Relaxed structures: Ga5N3As2

Biaxial strain was applied to Ga5N3As2 in the (10-10) plane. Positive strain is tensile. Indices refer to the conventional cell of the ordered crystal (R3m). The atoms and the rest of the lattice relaxed, so that the only stress is the imposed one.

Ga5N3As2 (R3m), relaxed in SOGGA (VASP):
{"group": "R3m", "cell": {"a": 3.468, "c": 43.89}, "sites": [["As", "3a", 0, 0, 0.1444], ["As", "3a", 0, 0, 0.5585], ["Ga", "3a", 0, 0, 0.0044], ["Ga", "3a", 0, 0, 0.1987], ["Ga", "3a", 0, 0, 0.3945], ["Ga", "3a", 0, 0, 0.6146], ["Ga", "3a", 0, 0, 0.7843], ["N", "3a", 0, 0, 0.3503], ["N", "3a", 0, 0, 0.7405], ["N", "3a", 0, 0, 0.9598]]}

Ga5N3As2 (R3m), relaxed in r2SCAN+D3(BJ)-ATM (our DFT code):
{"group": "R3m", "cell": {"a": 3.487, "c": 43.658}, "sites": [["As", "3a", 0, 0, 0.4421], ["As", "3a", 0, 0, 0.8555], ["Ga", "3a", 0, 0, 0.215], ["Ga", "3a", 0, 0, 0.386], ["Ga", "3a", 0, 0, 0.6053], ["Ga", "3a", 0, 0, 0.8011], ["Ga", "3a", 0, 0, 0.9957], ["N", "3a", 0, 0, 0.0404], ["N", "3a", 0, 0, 0.2591], ["N", "3a", 0, 0, 0.6497]]}

Ga5N3As2 (R3m), relaxed in PBEsol0 (our DFT code):
{"group": "R3m", "cell": {"a": 3.462, "c": 43.495}, "sites": [["As", "3a", 0, 0, 0.4419], ["As", "3a", 0, 0, 0.8556], ["Ga", "3a", 0, 0, 0.2151], ["Ga", "3a", 0, 0, 0.3859], ["Ga", "3a", 0, 0, 0.6054], ["Ga", "3a", 0, 0, 0.8011], ["Ga", "3a", 0, 0, 0.9957], ["N", "3a", 0, 0, 0.0403], ["N", "3a", 0, 0, 0.2592], ["N", "3a", 0, 0, 0.6497]]}

Ga5N3As2 (R3m), -2% biaxial strain in the (10-10) plane, relaxed in r2SCAN (our DFT code):
{"group": "Cm", "cell": {"a": 6.154, "b": 3.429, "c": 14.467, "beta": 98.81}, "sites": [["As", "2a", 0.3589, 0.5, 0.5668], ["As", "2a", 0.4413, 0, 0.3263], ["Ga", "2a", 0.1067, 0.5, 0.8155], ["Ga", "2a", 0.2139, 0, 0.6442], ["Ga", "2a", 0.2957, 0.5, 0.4023], ["Ga", "2a", 0.3863, 0, 0.1578], ["Ga", "2a", 0.4966, 0.5, 0.9868], ["N", "2a", 0.0402, 0, 0.122], ["N", "2a", 0.1501, 0.5, 0.95], ["N", "2a", 0.2601, 0, 0.7782]]}

Ga5N3As2 (R3m), -2% biaxial strain in the (10-10) plane, relaxed in PBEsol (our DFT code):
{"group": "Cm", "cell": {"a": 6.126, "b": 3.413, "c": 14.525, "beta": 98.76}, "sites": [["As", "2a", 0.3592, 0.5, 0.5665], ["As", "2a", 0.4405, 0, 0.3251], ["Ga", "2a", 0.1066, 0.5, 0.8159], ["Ga", "2a", 0.2149, 0, 0.6458], ["Ga", "2a", 0.2956, 0.5, 0.4029], ["Ga", "2a", 0.3853, 0, 0.1565], ["Ga", "2a", 0.4963, 0.5, 0.9866], ["N", "2a", 0.0403, 0, 0.1218], ["N", "2a", 0.1505, 0.5, 0.9501], ["N", "2a", 0.2608, 0, 0.7789]]}

Ga5N3As2 (R3m), -2% biaxial strain in the (10-10) plane, relaxed in HSE06 (our DFT code):
{"group": "Cm", "cell": {"a": 6.158, "b": 3.427, "c": 14.496, "beta": 98.78}, "sites": [["As", "2a", 0.0603, 0.5, 0.6739], ["As", "2a", 0.1389, 0, 0.4331], ["Ga", "2a", 0.0033, 0, 0.0132], ["Ga", "2a", 0.1136, 0.5, 0.8419], ["Ga", "2a", 0.2064, 0, 0.5976], ["Ga", "2a", 0.2847, 0.5, 0.3556], ["Ga", "2a", 0.3928, 0, 0.1843], ["N", "2a", 0.2396, 0.5, 0.2217], ["N", "2a", 0.35, 0, 0.0501], ["N", "2a", 0.4602, 0.5, 0.8784]]}

Ga5N3As2 (R3m), -2% biaxial strain in the (10-10) plane, relaxed in PBEsol0 (our DFT code):
{"group": "Cm", "cell": {"a": 6.103, "b": 3.393, "c": 14.378, "beta": 98.79}, "sites": [["As", "2a", 0.3631, 0.5, 0.5667], ["As", "2a", 0.4386, 0, 0.3259], ["Ga", "2a", 0.1072, 0.5, 0.8155], ["Ga", "2a", 0.2169, 0, 0.6443], ["Ga", "2a", 0.2921, 0.5, 0.4024], ["Ga", "2a", 0.3856, 0, 0.1583], ["Ga", "2a", 0.496, 0.5, 0.9866], ["N", "2a", 0.0393, 0, 0.1216], ["N", "2a", 0.1501, 0.5, 0.9501], ["N", "2a", 0.261, 0, 0.7786]]}

Ga5N3As2 (R3m), -1% biaxial strain in the (10-10) plane, relaxed in r2SCAN (our DFT code):
{"group": "Cm", "cell": {"a": 6.101, "b": 3.464, "c": 14.595, "beta": 98.3}, "sites": [["As", "2a", 0.3571, 0.5, 0.5667], ["As", "2a", 0.4418, 0, 0.3264], ["Ga", "2a", 0.106, 0.5, 0.8158], ["Ga", "2a", 0.2146, 0, 0.6446], ["Ga", "2a", 0.2988, 0.5, 0.4028], ["Ga", "2a", 0.386, 0, 0.1578], ["Ga", "2a", 0.4961, 0.5, 0.987], ["N", "2a", 0.0403, 0, 0.1216], ["N", "2a", 0.1499, 0.5, 0.9496], ["N", "2a", 0.2595, 0, 0.7776]]}

Ga5N3As2 (R3m), -1% biaxial strain in the (10-10) plane, relaxed in PBEsol (our DFT code):
{"group": "Cm", "cell": {"a": 6.081, "b": 3.448, "c": 14.656, "beta": 98.3}, "sites": [["As", "2a", 0.0582, 0.5, 0.6747], ["As", "2a", 0.1431, 0, 0.4334], ["Ga", "2a", 0.004, 0, 0.0132], ["Ga", "2a", 0.1143, 0.5, 0.8432], ["Ga", "2a", 0.2012, 0, 0.5967], ["Ga", "2a", 0.2855, 0.5, 0.354], ["Ga", "2a", 0.3941, 0, 0.1839], ["N", "2a", 0.2402, 0.5, 0.2217], ["N", "2a", 0.35, 0, 0.0504], ["N", "2a", 0.4595, 0.5, 0.8787]]}

Ga5N3As2 (R3m), -1% biaxial strain in the (10-10) plane, relaxed in HSE06 (our DFT code):
{"group": "Cm", "cell": {"a": 6.102, "b": 3.462, "c": 14.626, "beta": 98.29}, "sites": [["As", "2a", 0.3572, 0.5, 0.5668], ["As", "2a", 0.4418, 0, 0.3261], ["Ga", "2a", 0.1062, 0.5, 0.816], ["Ga", "2a", 0.2144, 0, 0.6449], ["Ga", "2a", 0.2986, 0.5, 0.4028], ["Ga", "2a", 0.3861, 0, 0.1579], ["Ga", "2a", 0.4961, 0.5, 0.987], ["N", "2a", 0.04, 0, 0.1212], ["N", "2a", 0.1498, 0.5, 0.9494], ["N", "2a", 0.2597, 0, 0.7779]]}

Ga5N3As2 (R3m), -1% biaxial strain in the (10-10) plane, relaxed in PBEsol0 (our DFT code):
{"group": "Cm", "cell": {"a": 6.045, "b": 3.428, "c": 14.506, "beta": 98.29}, "sites": [["As", "2a", 0.0574, 0.5, 0.6743], ["As", "2a", 0.1437, 0, 0.4333], ["Ga", "2a", 0.004, 0, 0.0131], ["Ga", "2a", 0.1142, 0.5, 0.8421], ["Ga", "2a", 0.2005, 0, 0.5971], ["Ga", "2a", 0.2865, 0.5, 0.355], ["Ga", "2a", 0.3938, 0, 0.1841], ["N", "2a", 0.2397, 0.5, 0.2219], ["N", "2a", 0.35, 0, 0.0504], ["N", "2a", 0.4601, 0.5, 0.8787]]}

Ga5N3As2 (R3m), +1% biaxial strain in the (10-10) plane, relaxed in r2SCAN (our DFT code):
{"group": "Cm", "cell": {"a": 6.013, "b": 3.534, "c": 14.859, "beta": 97.42}, "sites": [["As", "2a", 0.3544, 0.5, 0.5671], ["As", "2a", 0.4417, 0, 0.3267], ["Ga", "2a", 0.1049, 0.5, 0.8163], ["Ga", "2a", 0.2164, 0, 0.6452], ["Ga", "2a", 0.3032, 0.5, 0.4034], ["Ga", "2a", 0.3855, 0, 0.158], ["Ga", "2a", 0.4952, 0.5, 0.9873], ["N", "2a", 0.0402, 0, 0.1206], ["N", "2a", 0.1496, 0.5, 0.9486], ["N", "2a", 0.2589, 0, 0.7768]]}

Ga5N3As2 (R3m), +1% biaxial strain in the (10-10) plane, relaxed in PBEsol (our DFT code):
{"group": "Cm", "cell": {"a": 5.995, "b": 3.518, "c": 14.92, "beta": 97.4}, "sites": [["As", "2a", 0.0584, 0.5, 0.6744], ["As", "2a", 0.1455, 0, 0.433], ["Ga", "2a", 0.0046, 0, 0.013], ["Ga", "2a", 0.1143, 0.5, 0.8433], ["Ga", "2a", 0.1972, 0, 0.5961], ["Ga", "2a", 0.2838, 0.5, 0.3533], ["Ga", "2a", 0.3949, 0, 0.1834], ["N", "2a", 0.2411, 0.5, 0.2224], ["N", "2a", 0.3505, 0, 0.0514], ["N", "2a", 0.4597, 0.5, 0.8797]]}

Ga5N3As2 (R3m), +1% biaxial strain in the (10-10) plane, relaxed in HSE06 (our DFT code):
{"group": "Cm", "cell": {"a": 6.018, "b": 3.532, "c": 14.892, "beta": 97.46}, "sites": [["As", "2a", 0.0579, 0.5, 0.6736], ["As", "2a", 0.1454, 0, 0.4329], ["Ga", "2a", 0.0047, 0, 0.0127], ["Ga", "2a", 0.1143, 0.5, 0.8421], ["Ga", "2a", 0.1971, 0, 0.5966], ["Ga", "2a", 0.2842, 0.5, 0.3544], ["Ga", "2a", 0.3952, 0, 0.1836], ["N", "2a", 0.2411, 0.5, 0.2229], ["N", "2a", 0.3504, 0, 0.0515], ["N", "2a", 0.4597, 0.5, 0.8797]]}

Ga5N3As2 (R3m), +1% biaxial strain in the (10-10) plane, relaxed in PBEsol0 (our DFT code):
{"group": "Cm", "cell": {"a": 5.956, "b": 3.497, "c": 14.769, "beta": 97.41}, "sites": [["As", "2a", 0.3544, 0.5, 0.5669], ["As", "2a", 0.4418, 0, 0.326], ["Ga", "2a", 0.1049, 0.5, 0.8164], ["Ga", "2a", 0.2159, 0, 0.6458], ["Ga", "2a", 0.3029, 0.5, 0.4036], ["Ga", "2a", 0.3859, 0, 0.1577], ["Ga", "2a", 0.4954, 0.5, 0.9872], ["N", "2a", 0.0404, 0, 0.1204], ["N", "2a", 0.1496, 0.5, 0.9487], ["N", "2a", 0.2588, 0, 0.7773]]}

Ga5N3As2 (R3m), +2% biaxial strain in the (10-10) plane, relaxed in r2SCAN (our DFT code):
{"group": "Cm", "cell": {"a": 5.98, "b": 3.569, "c": 14.994, "beta": 97.07}, "sites": [["As", "2a", 0.0587, 0.5, 0.6729], ["As", "2a", 0.1465, 0, 0.4326], ["Ga", "2a", 0.0051, 0, 0.0126], ["Ga", "2a", 0.1147, 0.5, 0.8419], ["Ga", "2a", 0.1955, 0, 0.5964], ["Ga", "2a", 0.2828, 0.5, 0.3547], ["Ga", "2a", 0.3955, 0, 0.1835], ["N", "2a", 0.2411, 0.5, 0.2236], ["N", "2a", 0.3504, 0, 0.0519], ["N", "2a", 0.4598, 0.5, 0.8799]]}

Ga5N3As2 (R3m), +2% biaxial strain in the (10-10) plane, relaxed in PBEsol (our DFT code):
{"group": "Cm", "cell": {"a": 5.96, "b": 3.553, "c": 15.056, "beta": 97.04}, "sites": [["As", "2a", 0.3535, 0.5, 0.5673], ["As", "2a", 0.4417, 0, 0.3259], ["Ga", "2a", 0.1047, 0.5, 0.8168], ["Ga", "2a", 0.2168, 0, 0.647], ["Ga", "2a", 0.3046, 0.5, 0.4041], ["Ga", "2a", 0.3856, 0, 0.1567], ["Ga", "2a", 0.4951, 0.5, 0.9871], ["N", "2a", 0.0401, 0, 0.1198], ["N", "2a", 0.1493, 0.5, 0.9482], ["N", "2a", 0.2586, 0, 0.7772]]}

Ga5N3As2 (R3m), +2% biaxial strain in the (10-10) plane, relaxed in SOGGA (VASP):
{"group": "Cm", "cell": {"a": 5.934, "b": 3.538, "c": 15.034, "beta": 97.0}, "sites": [["As", "2a", 0.3535, 0.5, 0.5673], ["As", "2a", 0.4414, 0, 0.3252], ["Ga", "2a", 0.1048, 0.5, 0.817], ["Ga", "2a", 0.2171, 0, 0.6477], ["Ga", "2a", 0.3046, 0.5, 0.4044], ["Ga", "2a", 0.3856, 0, 0.1562], ["Ga", "2a", 0.4951, 0.5, 0.9869], ["N", "2a", 0.0401, 0, 0.1195], ["N", "2a", 0.1493, 0.5, 0.9482], ["N", "2a", 0.2585, 0, 0.7776]]}

Ga5N3As2 (R3m), +2% biaxial strain in the (10-10) plane, relaxed in r2SCAN+D3(BJ)-ATM (our DFT code):
{"group": "Cm", "cell": {"a": 5.959, "b": 3.557, "c": 14.953, "beta": 97.04}, "sites": [["As", "2a", 0.3533, 0.5, 0.5672], ["As", "2a", 0.4413, 0, 0.3269], ["Ga", "2a", 0.1045, 0.5, 0.8164], ["Ga", "2a", 0.217, 0, 0.6453], ["Ga", "2a", 0.3046, 0.5, 0.4037], ["Ga", "2a", 0.3856, 0, 0.1581], ["Ga", "2a", 0.4951, 0.5, 0.9874], ["N", "2a", 0.0403, 0, 0.1203], ["N", "2a", 0.1495, 0.5, 0.9482], ["N", "2a", 0.2587, 0, 0.7765]]}

Ga5N3As2 (R3m), +2% biaxial strain in the (10-10) plane, relaxed in HSE06 (our DFT code):
{"group": "Cm", "cell": {"a": 5.997, "b": 3.567, "c": 15.03, "beta": 97.18}, "sites": [["As", "2a", 0.0573, 0.5, 0.673], ["As", "2a", 0.1465, 0, 0.4329], ["Ga", "2a", 0.005, 0, 0.0124], ["Ga", "2a", 0.1141, 0.5, 0.8414], ["Ga", "2a", 0.1959, 0, 0.5966], ["Ga", "2a", 0.2842, 0.5, 0.3547], ["Ga", "2a", 0.3958, 0, 0.1835], ["N", "2a", 0.2414, 0.5, 0.2236], ["N", "2a", 0.3504, 0, 0.052], ["N", "2a", 0.4593, 0.5, 0.88]]}

Ga5N3As2 (R3m), +2% biaxial strain in the (10-10) plane, relaxed in PBEsol0 (our DFT code):
{"group": "Cm", "cell": {"a": 5.934, "b": 3.531, "c": 14.905, "beta": 97.12}, "sites": [["As", "2a", 0.0574, 0.5, 0.6733], ["As", "2a", 0.1468, 0, 0.4331], ["Ga", "2a", 0.0047, 0, 0.0125], ["Ga", "2a", 0.1137, 0.5, 0.8415], ["Ga", "2a", 0.1957, 0, 0.5963], ["Ga", "2a", 0.2844, 0.5, 0.3546], ["Ga", "2a", 0.3958, 0, 0.1836], ["N", "2a", 0.2417, 0.5, 0.2234], ["N", "2a", 0.3505, 0, 0.0518], ["N", "2a", 0.4593, 0.5, 0.8799]]}

Ga5N3As2 (R3m), +2% biaxial strain in the (10-10) plane, other dimensions held, relaxed in r2SCAN (our DFT code):
{"group": "Cm", "cell": {"a": 6.06, "b": 3.569, "c": 15.017, "beta": 97.73}, "sites": [["As", "2a", 0.3537, 0.5, 0.5676], ["As", "2a", 0.4407, 0, 0.3275], ["Ga", "2a", 0.1047, 0.5, 0.8164], ["Ga", "2a", 0.2165, 0, 0.6452], ["Ga", "2a", 0.3029, 0.5, 0.4033], ["Ga", "2a", 0.3861, 0, 0.1579], ["Ga", "2a", 0.4953, 0.5, 0.9874], ["N", "2a", 0.041, 0, 0.1202], ["N", "2a", 0.15, 0.5, 0.9481], ["N", "2a", 0.2591, 0, 0.7763]]}

Ga5N3As2 (R3m), +2% biaxial strain in the (10-10) plane, other dimensions held, relaxed in PBEsol (our DFT code):
{"group": "Cm", "cell": {"a": 6.033, "b": 3.553, "c": 15.077, "beta": 97.66}, "sites": [["As", "2a", 0.3532, 0.5, 0.5675], ["As", "2a", 0.4414, 0, 0.3263], ["Ga", "2a", 0.1047, 0.5, 0.8168], ["Ga", "2a", 0.2157, 0, 0.6468], ["Ga", "2a", 0.3035, 0.5, 0.4039], ["Ga", "2a", 0.3865, 0, 0.1566], ["Ga", "2a", 0.4955, 0.5, 0.987], ["N", "2a", 0.0411, 0, 0.1198], ["N", "2a", 0.1498, 0.5, 0.9482], ["N", "2a", 0.2587, 0, 0.7771]]}

Ga5N3As2 (R3m), +2% biaxial strain in the (10-10) plane, other dimensions held, relaxed in HSE06 (our DFT code):
{"group": "Cm", "cell": {"a": 6.056, "b": 3.567, "c": 15.048, "beta": 97.71}, "sites": [["As", "2a", 0.3535, 0.5, 0.5675], ["As", "2a", 0.4419, 0, 0.3271], ["Ga", "2a", 0.1044, 0.5, 0.8165], ["Ga", "2a", 0.2154, 0, 0.6455], ["Ga", "2a", 0.3032, 0.5, 0.4033], ["Ga", "2a", 0.3864, 0, 0.1581], ["Ga", "2a", 0.4953, 0.5, 0.9875], ["N", "2a", 0.0411, 0, 0.1199], ["N", "2a", 0.1499, 0.5, 0.948], ["N", "2a", 0.2588, 0, 0.7765]]}

Ga5N3As2 (R3m), +2% biaxial strain in the (10-10) plane, other dimensions held, relaxed in PBEsol0 (our DFT code):
{"group": "Cm", "cell": {"a": 5.997, "b": 3.531, "c": 14.925, "beta": 97.7}, "sites": [["As", "2a", 0.3531, 0.5, 0.5673], ["As", "2a", 0.4417, 0, 0.3268], ["Ga", "2a", 0.1044, 0.5, 0.8165], ["Ga", "2a", 0.2153, 0, 0.6456], ["Ga", "2a", 0.3034, 0.5, 0.4035], ["Ga", "2a", 0.3868, 0, 0.1581], ["Ga", "2a", 0.4956, 0.5, 0.9874], ["N", "2a", 0.0413, 0, 0.12], ["N", "2a", 0.1499, 0.5, 0.9482], ["N", "2a", 0.2585, 0, 0.7767]]}
